Relaxed structures: TiH2

A uniaxial stress strained TiH2 along [110]. Positive strain is tensile. The atoms and the rest of the lattice relaxed, so that the only stress is the imposed one.

TiH2 (Fm-3m), -1% uniaxial strain along [110], relaxed in r2SCAN (VASP):
{"group": "Immm", "cell": {"a": 3.018, "b": 3.087, "c": 4.603}, "sites": [["H", "4j", 0, 0.5, 0.2466], ["Ti", "2a", 0, 0, 0]]}

TiH2 (Fm-3m), -1% uniaxial strain along [110], relaxed in PBEsol (VASP):
{"group": "Immm", "cell": {"a": 3.008, "b": 3.063, "c": 4.544}, "sites": [["H", "4j", 0, 0.5, 0.2471], ["Ti", "2a", 0, 0, 0]]}

TiH2 (Fm-3m), -1% uniaxial strain along [110], relaxed in LDA (GPAW):
{"group": "Immm", "cell": {"a": 2.983, "b": 3.04, "c": 4.51}, "sites": [["H", "4j", 0, 0.5, 0.2469], ["Ti", "2a", 0, 0, 0]]}

TiH2 (Fm-3m), -1% uniaxial strain along [110], relaxed in LAK (VASP):
{"group": "Immm", "cell": {"a": 3.052, "b": 3.112, "c": 4.637}, "sites": [["H", "4j", 0, 0.5, 0.2471], ["Ti", "2a", 0, 0, 0]]}

TiH2 (Fm-3m), +1% uniaxial strain along [110], relaxed in r2SCAN (VASP):
{"group": "Immm", "cell": {"a": 3.149, "b": 3.208, "c": 4.217}, "sites": [["H", "4j", 0, 0.5, 0.2477], ["Ti", "2a", 0, 0, 0]]}

TiH2 (Fm-3m), +1% uniaxial strain along [110], relaxed in PBEsol (VASP):
{"group": "Immm", "cell": {"a": 3.125, "b": 3.18, "c": 4.194}, "sites": [["H", "4j", 0, 0.5, 0.2474], ["Ti", "2a", 0, 0, 0]]}

TiH2 (Fm-3m), +1% uniaxial strain along [110], relaxed in LDA (GPAW):
{"group": "Immm", "cell": {"a": 3.101, "b": 3.157, "c": 4.158}, "sites": [["H", "4j", 0, 0.5, 0.2473], ["Ti", "2a", 0, 0, 0]]}

TiH2 (Fm-3m), +1% uniaxial strain along [110], relaxed in LAK (VASP):
{"group": "Immm", "cell": {"a": 3.175, "b": 3.239, "c": 4.246}, "sites": [["H", "4j", 0, 0.5, 0.2475], ["Ti", "2a", 0, 0, 0]]}

TiH2 (Fm-3m), +2% uniaxial strain along [110], relaxed in r2SCAN (VASP):
{"group": "Immm", "cell": {"a": 3.18, "b": 3.203, "c": 4.188}, "sites": [["H", "4j", 0, 0.5, 0.2491], ["Ti", "2a", 0, 0, 0]]}

TiH2 (Fm-3m), +2% uniaxial strain along [110], relaxed in PBEsol (VASP):
{"group": "Immm", "cell": {"a": 3.156, "b": 3.179, "c": 4.157}, "sites": [["H", "4j", 0, 0.5, 0.249], ["Ti", "2a", 0, 0, 0]]}

TiH2 (Fm-3m), +2% uniaxial strain along [110], relaxed in LDA (GPAW):
{"group": "Immm", "cell": {"a": 3.132, "b": 3.156, "c": 4.121}, "sites": [["H", "4j", 0, 0.5, 0.2488], ["Ti", "2a", 0, 0, 0]]}

TiH2 (Fm-3m), +2% uniaxial strain along [110], relaxed in LAK (VASP):
{"group": "Immm", "cell": {"a": 3.206, "b": 3.232, "c": 4.221}, "sites": [["H", "4j", 0, 0.5, 0.249], ["Ti", "2a", 0, 0, 0]]}

TiH2 (Fm-3m), +2% uniaxial strain along [110], other dimensions held, relaxed in r2SCAN (VASP):
{"group": "Immm", "cell": {"a": 3.118, "b": 3.18, "c": 4.409}, "sites": [["H", "4j", 0, 0.5, 0.2476], ["Ti", "2a", 0, 0, 0]]}

TiH2 (Fm-3m), +2% uniaxial strain along [110], other dimensions held, relaxed in PBEsol (VASP):
{"group": "Immm", "cell": {"a": 3.094, "b": 3.156, "c": 4.376}, "sites": [["H", "4j", 0, 0.5, 0.2472], ["Ti", "2a", 0, 0, 0]]}

TiH2 (Fm-3m), +2% uniaxial strain along [110], other dimensions held, relaxed in LDA (GPAW):
{"group": "Immm", "cell": {"a": 3.07, "b": 3.132, "c": 4.342}, "sites": [["H", "4j", 0, 0.5, 0.2471], ["Ti", "2a", 0, 0, 0]]}

TiH2 (Fm-3m), +2% uniaxial strain along [110], other dimensions held, relaxed in LAK (VASP):
{"group": "Immm", "cell": {"a": 3.144, "b": 3.206, "c": 4.446}, "sites": [["H", "4j", 0, 0.5, 0.2474], ["Ti", "2a", 0, 0, 0]]}
